Relaxed structures: Cu2HgSnS4

Biaxial strain was applied to Cu2HgSnS4 in the (001) plane. Positive strain is tensile. The atoms and the rest of the lattice relaxed, so that the only stress is the imposed one.

Cu2HgSnS4 (I-42m), relaxed in r2SCAN-L (VASP):
{"group": "I-42m", "cell": {"a": 5.621, "c": 10.95}, "sites": [["Cu", "4d", 0, 0.5, 0.25], ["Hg", "2a", 0, 0, 0], ["S", "8i", 0.2384, 0.2384, 0.6418], ["Sn", "2b", 0, 0, 0.5]]}

Cu2HgSnS4 (I-42m), relaxed in PBEsol+D3(BJ) (SIESTA):
{"group": "I-42m", "cell": {"a": 5.533, "c": 10.752}, "sites": [["Cu", "4d", 0, 0.5, 0.25], ["Hg", "2a", 0, 0, 0], ["S", "8i", 0.2433, 0.2433, 0.6433], ["Sn", "2b", 0, 0, 0.5]]}

Cu2HgSnS4 (I-42m), -1% biaxial strain in the (001) plane, relaxed in r2SCAN (VASP):
{"group": "I-42m", "cell": {"a": 5.533, "c": 11.075}, "sites": [["Cu", "4d", 0, 0.5, 0.25], ["Hg", "2a", 0, 0, 0], ["S", "8i", 0.2397, 0.2397, 0.6409], ["Sn", "2b", 0, 0, 0.5]]}

Cu2HgSnS4 (I-42m), -1% biaxial strain in the (001) plane, relaxed in PBEsol (VASP):
{"group": "I-42m", "cell": {"a": 5.486, "c": 11.03}, "sites": [["Cu", "4d", 0, 0.5, 0.25], ["Hg", "2a", 0, 0, 0], ["S", "8i", 0.2419, 0.2419, 0.6424], ["Sn", "2b", 0, 0, 0.5]]}

Cu2HgSnS4 (I-42m), -1% biaxial strain in the (001) plane, relaxed in r2SCAN-L (VASP):
{"group": "I-42m", "cell": {"a": 5.565, "c": 11.104}, "sites": [["Cu", "4d", 0, 0.5, 0.25], ["Hg", "2a", 0, 0, 0], ["S", "8i", 0.2386, 0.2386, 0.6414], ["Sn", "2b", 0, 0, 0.5]]}

Cu2HgSnS4 (I-42m), -1% biaxial strain in the (001) plane, relaxed in PBEsol+D3(BJ) (SIESTA):
{"group": "I-42m", "cell": {"a": 5.477, "c": 10.912}, "sites": [["Cu", "4d", 0, 0.5, 0.25], ["Hg", "2a", 0, 0, 0], ["S", "8i", 0.2435, 0.2435, 0.6429], ["Sn", "2b", 0, 0, 0.5]]}

Cu2HgSnS4 (I-42m), -2% biaxial strain in the (001) plane, relaxed in r2SCAN (VASP):
{"group": "I-42m", "cell": {"a": 5.477, "c": 11.221}, "sites": [["Cu", "4d", 0, 0.5, 0.25], ["Hg", "2a", 0, 0, 0], ["S", "8i", 0.24, 0.24, 0.6405], ["Sn", "2b", 0, 0, 0.5]]}

Cu2HgSnS4 (I-42m), -2% biaxial strain in the (001) plane, relaxed in PBEsol (VASP):
{"group": "I-42m", "cell": {"a": 5.43, "c": 11.179}, "sites": [["Cu", "4d", 0, 0.5, 0.25], ["Hg", "2a", 0, 0, 0], ["S", "8i", 0.2421, 0.2421, 0.642], ["Sn", "2b", 0, 0, 0.5]]}

Cu2HgSnS4 (I-42m), -2% biaxial strain in the (001) plane, relaxed in r2SCAN-L (VASP):
{"group": "I-42m", "cell": {"a": 5.509, "c": 11.257}, "sites": [["Cu", "4d", 0, 0.5, 0.25], ["Hg", "2a", 0, 0, 0], ["S", "8i", 0.2389, 0.2389, 0.641], ["Sn", "2b", 0, 0, 0.5]]}

Cu2HgSnS4 (I-42m), -2% biaxial strain in the (001) plane, relaxed in PBEsol+D3(BJ) (SIESTA):
{"group": "I-42m", "cell": {"a": 5.422, "c": 11.07}, "sites": [["Cu", "4d", 0, 0.5, 0.25], ["Hg", "2a", 0, 0, 0], ["S", "8i", 0.2438, 0.2438, 0.6425], ["Sn", "2b", 0, 0, 0.5]]}

Cu2HgSnS4 (I-42m), -3% biaxial strain in the (001) plane, relaxed in r2SCAN (VASP):
{"group": "I-42m", "cell": {"a": 5.421, "c": 11.369}, "sites": [["Cu", "4d", 0, 0.5, 0.25], ["Hg", "2a", 0, 0, 0], ["S", "8i", 0.2403, 0.2403, 0.6402], ["Sn", "2b", 0, 0, 0.5]]}

Cu2HgSnS4 (I-42m), -3% biaxial strain in the (001) plane, relaxed in PBEsol (VASP):
{"group": "I-42m", "cell": {"a": 5.375, "c": 11.326}, "sites": [["Cu", "4d", 0, 0.5, 0.25], ["Hg", "2a", 0, 0, 0], ["S", "8i", 0.2424, 0.2424, 0.6417], ["Sn", "2b", 0, 0, 0.5]]}

Cu2HgSnS4 (I-42m), -3% biaxial strain in the (001) plane, relaxed in r2SCAN-L (VASP):
{"group": "I-42m", "cell": {"a": 5.453, "c": 11.411}, "sites": [["Cu", "4d", 0, 0.5, 0.25], ["Hg", "2a", 0, 0, 0], ["S", "8i", 0.2392, 0.2392, 0.6407], ["Sn", "2b", 0, 0, 0.5]]}

Cu2HgSnS4 (I-42m), -3% biaxial strain in the (001) plane, relaxed in PBEsol+D3(BJ) (SIESTA):
{"group": "I-42m", "cell": {"a": 5.367, "c": 11.226}, "sites": [["Cu", "4d", 0, 0.5, 0.25], ["Hg", "2a", 0, 0, 0], ["S", "8i", 0.244, 0.244, 0.6421], ["Sn", "2b", 0, 0, 0.5]]}

Cu2HgSnS4 (I-42m), -3% biaxial strain in the (001) plane, other dimensions held, relaxed in r2SCAN (VASP):
{"group": "I-42m", "cell": {"a": 5.421, "c": 10.931}, "sites": [["Cu", "4d", 0, 0.5, 0.25], ["Hg", "2a", 0, 0, 0], ["S", "8i", 0.2406, 0.2406, 0.6416], ["Sn", "2b", 0, 0, 0.5]]}

Cu2HgSnS4 (I-42m), -3% biaxial strain in the (001) plane, other dimensions held, relaxed in PBEsol (VASP):
{"group": "I-42m", "cell": {"a": 5.375, "c": 10.883}, "sites": [["Cu", "4d", 0, 0.5, 0.25], ["Hg", "2a", 0, 0, 0], ["S", "8i", 0.2426, 0.2426, 0.6429], ["Sn", "2b", 0, 0, 0.5]]}

Cu2HgSnS4 (I-42m), -3% biaxial strain in the (001) plane, other dimensions held, relaxed in r2SCAN-L (VASP):
{"group": "I-42m", "cell": {"a": 5.453, "c": 10.95}, "sites": [["Cu", "4d", 0, 0.5, 0.25], ["Hg", "2a", 0, 0, 0], ["S", "8i", 0.2396, 0.2396, 0.642], ["Sn", "2b", 0, 0, 0.5]]}

Cu2HgSnS4 (I-42m), -3% biaxial strain in the (001) plane, other dimensions held, relaxed in PBEsol+D3(BJ) (SIESTA):
{"group": "I-42m", "cell": {"a": 5.367, "c": 10.752}, "sites": [["Cu", "4d", 0, 0.5, 0.25], ["Hg", "2a", 0, 0, 0], ["S", "8i", 0.244, 0.244, 0.6434], ["Sn", "2b", 0, 0, 0.5]]}
